Relaxed structures: Ga2Al5As7

One point defect at a time was put into Ga2Al5As7: Al vacancy (site 2 of 5); As interstitial. The perfect cell has 42 atoms. Its lattice was held, and the atoms relaxed.

Ga2Al5As7 (Cm), relaxed in r2SCAN:
{"group": "Cm", "cell": {"a": 13.31, "b": 4.015, "c": 12.034, "beta": 95.75}, "sites": [["Al", "2a", 0.0714, 0.5, 0.2859], ["Al", "2a", 0.2141, 0.5, 0.8569], ["Al", "2a", 0.2855, 0, 0.1429], ["Al", "2a", 0.4286, 0, 0.7138], ["Al", "2a", 0.4999, 0.5, 0], ["As", "2a", 0.0356, 0.5, 0.8928], ["As", "2a", 0.107, 0, 0.1787], ["As", "2a", 0.1787, 0.5, 0.4643], ["As", "2a", 0.2502, 0, 0.7501], ["As", "2a", 0.3213, 0.5, 0.0358], ["As", "2a", 0.3928, 0, 0.3214], ["As", "2a", 0.4645, 0.5, 0.6072], ["Ga", "2a", 0.1431, 0, 0.5714], ["Ga", "2a", 0.3573, 0.5, 0.4289]]}

Ga2Al5As7 (Cm), relaxed in PBEsol:
{"group": "Cm", "cell": {"a": 13.299, "b": 4.012, "c": 12.023, "beta": 95.75}, "sites": [["Al", "2a", 0.0714, 0.5, 0.286], ["Al", "2a", 0.2141, 0.5, 0.8569], ["Al", "2a", 0.2855, 0, 0.143], ["Al", "2a", 0.4286, 0, 0.7137], ["Al", "2a", 0.4999, 0.5, 0], ["As", "2a", 0.0356, 0.5, 0.8927], ["As", "2a", 0.1069, 0, 0.1788], ["As", "2a", 0.1789, 0.5, 0.4645], ["As", "2a", 0.25, 0, 0.7499], ["As", "2a", 0.3213, 0.5, 0.0358], ["As", "2a", 0.3927, 0, 0.3217], ["As", "2a", 0.4646, 0.5, 0.6069], ["Ga", "2a", 0.1431, 0, 0.5713], ["Ga", "2a", 0.3573, 0.5, 0.4289]]}

A neutral Al vacancy (site 2 of 5) in Ga2Al5As7 (Cm), 42-atom cell, relaxed in r2SCAN:
41
Lattice="-6.655 -6.0219 -0.0012 -6.655 6.0219 -0.0012 1.2078 0 -11.973" pbc="T T T"
Al 1.204 0 -11.967
Al -5.468 -1.959 -11.912
Al -5.468 1.959 -11.912
As -6.076 -4.024 -10.69
As -6.076 4.024 -10.69
As -5.988 0 -10.541
Al -8.409 0 -10.269
Al -1.859 -1.961 -10.219
Al -1.859 1.961 -10.219
As -9.072 -1.999 -8.995
As -9.072 1.999 -8.995
As -2.586 0 -8.924
Al -4.838 -3.998 -8.569
Al -4.838 3.998 -8.569
As -5.413 -1.966 -7.338
As -12.11 0 -7.269
As -5.413 1.966 -7.338
Ga -7.828 -1.996 -6.876
Ga -1.245 0 -6.893
Ga -7.828 1.996 -6.876
As -1.797 -2.006 -5.566
As -8.457 0 -5.574
As -1.797 2.006 -5.566
Ga -4.235 -1.999 -5.194
Ga -4.235 1.999 -5.194
Ga -10.883 0 -5.146
As -4.831 -4.013 -3.86
As -4.829 0 -3.867
As -4.831 4.013 -3.86
Al -7.252 -4.01 -3.419
Al -7.255 0 -3.423
Al -7.252 4.01 -3.419
As -7.857 -2.002 -2.124
As -1.211 0 -2.143
As -7.857 2.002 -2.124
Al -10.28 -2.018 -1.704
Al -3.641 0 -1.706
Al -10.28 2.018 -1.704
As -4.251 -2.005 -0.414
As -10.885 0 -0.432
As -4.251 2.005 -0.414

A neutral Al vacancy (site 2 of 5) in Ga2Al5As7 (Cm), 42-atom cell, relaxed in PBEsol:
41
Lattice="-6.6493 -6.0177 -0.0015 -6.6493 6.0177 -0.0015 1.2063 0 -11.9624" pbc="T T T"
Al -5.481 -1.942 -11.878
Al 1.205 0 -11.944
Al -5.481 1.942 -11.878
As -6.085 -4.022 -10.664
As -6.085 4.022 -10.664
As -5.934 0 -10.432
Al -8.381 0 -10.268
Al -1.878 -1.945 -10.192
Al -1.878 1.945 -10.192
As -9.068 -1.994 -8.983
As -9.068 1.994 -8.983
As -2.69 0 -8.881
Al -4.846 -3.967 -8.536
Al -4.846 3.967 -8.536
As -5.371 -1.84 -7.4
As -5.371 1.84 -7.4
As -12.105 0 -7.27
Ga -7.789 -1.989 -6.881
Ga -1.252 0 -6.897
Ga -7.789 1.989 -6.881
As -1.784 -2.013 -5.57
As -8.447 0 -5.578
As -1.784 2.013 -5.57
Ga -4.232 -1.995 -5.228
Ga -4.232 1.995 -5.228
Ga -10.878 0 -5.149
As -4.822 -3.998 -3.876
As -4.81 0 -3.879
As -4.822 3.998 -3.876
Al -7.242 -4.004 -3.413
Al -7.241 0 -3.428
Al -7.242 4.004 -3.413
As -7.847 -1.995 -2.113
As -1.211 0 -2.136
As -7.847 1.995 -2.113
Al -10.274 -2.023 -1.711
Al -3.645 0 -1.703
Al -10.274 2.023 -1.711
As -4.262 -2.004 -0.406
As -10.873 0 -0.436
As -4.262 2.004 -0.406

A neutral As interstitial in Ga2Al5As7 (Cm), 42-atom cell, spin-polarized, relaxed in r2SCAN:
43
Lattice="-6.655 -6.0219 -0.0012 -6.655 6.0219 -0.0012 1.2078 0 -11.973" pbc="T T T"
Al 1.173 -0.005 -11.969
Al -5.458 2.03 -11.97
Al -5.432 -2.05 -11.93
As -6.083 -4.038 -10.674
As -6.049 -0.001 -10.725
As -6.079 4.02 -10.688
Al -1.844 -2.004 -10.293
Al -8.448 0.001 -10.326
Al -1.853 2.018 -10.291
As -9.083 1.99 -9.055
As -9.082 -1.976 -9.038
As -2.493 0.008 -9.036
Al -4.82 -4.049 -8.587
Al -4.884 0.01 -8.587
Al -4.825 4.046 -8.587
As -5.38 -2.057 -7.352
As -12.282 0.003 -7.38
As -5.402 2.064 -7.339
Ga -7.788 -2.093 -6.98
Ga -7.826 2.142 -6.983
Ga -1.378 0.03 -6.869
As -7.619 0.035 -5.819
As -1.895 -2.012 -5.573
As -1.893 2.068 -5.563
Ga -4.311 -2.001 -5.155
Ga -11.608 0.024 -5.11
Ga -4.317 2.035 -5.146
As -9.434 -0.237 -4.37
As -5.062 -3.913 -3.81
As -4.744 0.011 -3.797
As -5.104 3.924 -3.79
Al -7.425 -3.95 -3.367
Al -7.462 3.954 -3.367
Al -7.147 -0.015 -3.327
As -1.227 0.004 -2.125
As -7.94 1.964 -2.083
As -7.893 -1.994 -2.032
Al -10.336 -1.961 -1.758
Al -3.603 0.008 -1.66
Al -10.361 1.958 -1.746
As -4.244 -2.027 -0.453
As -4.257 2.038 -0.454
As -10.95 -0.005 -0.433

A neutral As interstitial in Ga2Al5As7 (Cm), 42-atom cell, spin-polarized, relaxed in PBEsol:
43
Lattice="-6.6493 -6.0177 -0.0015 -6.6493 6.0177 -0.0015 1.2063 0 -11.9624" pbc="T T T"
Al 1.175 -0.006 -11.95
Al -5.408 -2.054 -11.916
As -6.084 -4.034 -10.664
As -6.036 -0.001 -10.727
As -6.078 4.012 -10.679
Al -1.847 -2.006 -10.283
Al -8.435 -0.001 -10.321
Al -1.86 2.023 -10.284
As -9.077 -1.97 -9.021
As -2.5 0.009 -9.033
As -9.076 1.982 -9.041
Al -4.82 -4.042 -8.582
Al -4.892 0.011 -8.58
Al -4.828 4.032 -8.58
As -12.287 0.003 -7.396
As -5.392 -2.049 -7.342
As -5.422 2.052 -7.322
Ga -7.797 -2.084 -6.956
Ga -7.846 2.133 -6.953
Ga -1.385 0.038 -6.867
As -7.615 0.032 -5.766
As -1.901 -1.997 -5.573
As -1.9 2.068 -5.557
Ga -4.311 -1.988 -5.158
Ga -11.594 0.036 -5.133
Ga -4.318 2.038 -5.145
As -9.456 -0.297 -4.294
As -5.053 -3.904 -3.826
As -4.704 0.018 -3.792
As -5.109 3.926 -3.802
Al -7.418 -3.944 -3.369
Al -7.472 3.956 -3.367
Al -7.091 -0.016 -3.311
As -1.209 0.008 -2.121
As -7.931 1.952 -2.092
As -7.87 -1.986 -2.028
Al -10.313 -1.936 -1.794
Al -10.35 1.935 -1.768
Al -3.583 0.012 -1.642
As -4.224 -2.041 -0.466
As -4.243 2.057 -0.47
As -10.939 -0.01 -0.433
Al -6.65 2.032 -0.007
